Relaxed structures: MoCo4Pt

Biaxial strain was applied to MoCo4Pt in the (001) plane. Positive strain is tensile. The atoms and the rest of the lattice relaxed, so that the only stress is the imposed one.

MoCo4Pt (F-43m), spin-polarized, relaxed in LDA (our DFT code):
{"group": "F-43m", "cell": {"a": 6.468}, "sites": [["Co", "16e", 0.1247, 0.1247, 0.6247], ["Mo", "4a", 0, 0, 0], ["Pt", "4c", 0.25, 0.25, 0.25]]}

MoCo4Pt (F-43m), +1% biaxial strain in the (001) plane, spin-polarized, relaxed in PBEsol (VASP):
{"group": "I-4m2", "cell": {"a": 4.66, "c": 6.472}, "sites": [["Co", "8i", 0, 0.2494, 0.3749], ["Mo", "2a", 0, 0, 0], ["Pt", "2d", 0, 0.5, 0.75]]}

MoCo4Pt (F-43m), +1% biaxial strain in the (001) plane, spin-polarized, relaxed in LDA (our DFT code):
{"group": "I-4m2", "cell": {"a": 4.619, "c": 6.413}, "sites": [["Co", "8i", 0, 0.2491, 0.375], ["Mo", "2a", 0, 0, 0], ["Pt", "2d", 0, 0.5, 0.75]]}

MoCo4Pt (F-43m), +1% biaxial strain in the (001) plane, spin-polarized, relaxed in r2SCAN (our DFT code) (doubtful):
{"group": "I-4m2", "cell": {"a": 4.751, "c": 6.586}, "sites": [["Co", "8i", 0, 0.2505, 0.3742], ["Mo", "2a", 0, 0, 0], ["Pt", "2d", 0, 0.5, 0.75]]}

MoCo4Pt (F-43m), +2% biaxial strain in the (001) plane, spin-polarized, relaxed in PBEsol (VASP):
{"group": "I-4m2", "cell": {"a": 4.706, "c": 6.424}, "sites": [["Co", "8i", 0, 0.2492, 0.6255], ["Mo", "2a", 0, 0, 0], ["Pt", "2c", 0, 0.5, 0.25]]}

MoCo4Pt (F-43m), +2% biaxial strain in the (001) plane, spin-polarized, relaxed in LDA (our DFT code) (doubtful):
{"group": "I-4m2", "cell": {"a": 4.665, "c": 6.36}, "sites": [["Co", "8i", 0, 0.2487, 0.3746], ["Mo", "2a", 0, 0, 0], ["Pt", "2d", 0, 0.5, 0.75]]}

MoCo4Pt (F-43m), +2% biaxial strain in the (001) plane, spin-polarized, relaxed in r2SCAN (our DFT code) (doubtful):
{"group": "I-4m2", "cell": {"a": 4.798, "c": 6.531}, "sites": [["Co", "8i", 0, 0.2503, 0.3739], ["Mo", "2a", 0, 0, 0], ["Pt", "2d", 0, 0.5, 0.75]]}

MoCo4Pt (F-43m), +3% biaxial strain in the (001) plane, spin-polarized, relaxed in PBEsol (VASP) (doubtful):
{"group": "I-4m2", "cell": {"a": 4.752, "c": 6.376}, "sites": [["Co", "8i", 0, 0.2491, 0.6258], ["Mo", "2a", 0, 0, 0], ["Pt", "2c", 0, 0.5, 0.25]]}

MoCo4Pt (F-43m), +3% biaxial strain in the (001) plane, spin-polarized, relaxed in LDA (our DFT code) (doubtful):
{"group": "I-4m2", "cell": {"a": 4.711, "c": 6.308}, "sites": [["Co", "8i", 0, 0.2484, 0.6258], ["Mo", "2a", 0, 0, 0], ["Pt", "2c", 0, 0.5, 0.25]]}

MoCo4Pt (F-43m), +3% biaxial strain in the (001) plane, spin-polarized, relaxed in r2SCAN (our DFT code) (doubtful):
{"group": "I-4m2", "cell": {"a": 4.845, "c": 6.478}, "sites": [["Co", "8i", 0, 0.25, 0.3735], ["Mo", "2a", 0, 0, 0], ["Pt", "2d", 0, 0.5, 0.75]]}

MoCo4Pt (F-43m), +3% biaxial strain in the (001) plane, other dimensions held, spin-polarized, relaxed in PBEsol (VASP) (doubtful):
{"group": "I-4m2", "cell": {"a": 4.752, "c": 6.524}, "sites": [["Co", "8i", 0, 0.2495, 0.6254], ["Mo", "2a", 0, 0, 0], ["Pt", "2c", 0, 0.5, 0.25]]}

MoCo4Pt (F-43m), +3% biaxial strain in the (001) plane, other dimensions held, spin-polarized, relaxed in LDA (our DFT code) (doubtful):
{"group": "I-4m2", "cell": {"a": 4.711, "c": 6.468}, "sites": [["Co", "8i", 0, 0.249, 0.6254], ["Mo", "2a", 0, 0, 0], ["Pt", "2c", 0, 0.5, 0.25]]}

MoCo4Pt (F-43m), +3% biaxial strain in the (001) plane, other dimensions held, spin-polarized, relaxed in r2SCAN (our DFT code) (doubtful):
{"group": "I-4m2", "cell": {"a": 4.845, "c": 6.652}, "sites": [["Co", "8i", 0, 0.2506, 0.3737], ["Mo", "2a", 0, 0, 0], ["Pt", "2d", 0, 0.5, 0.75]]}
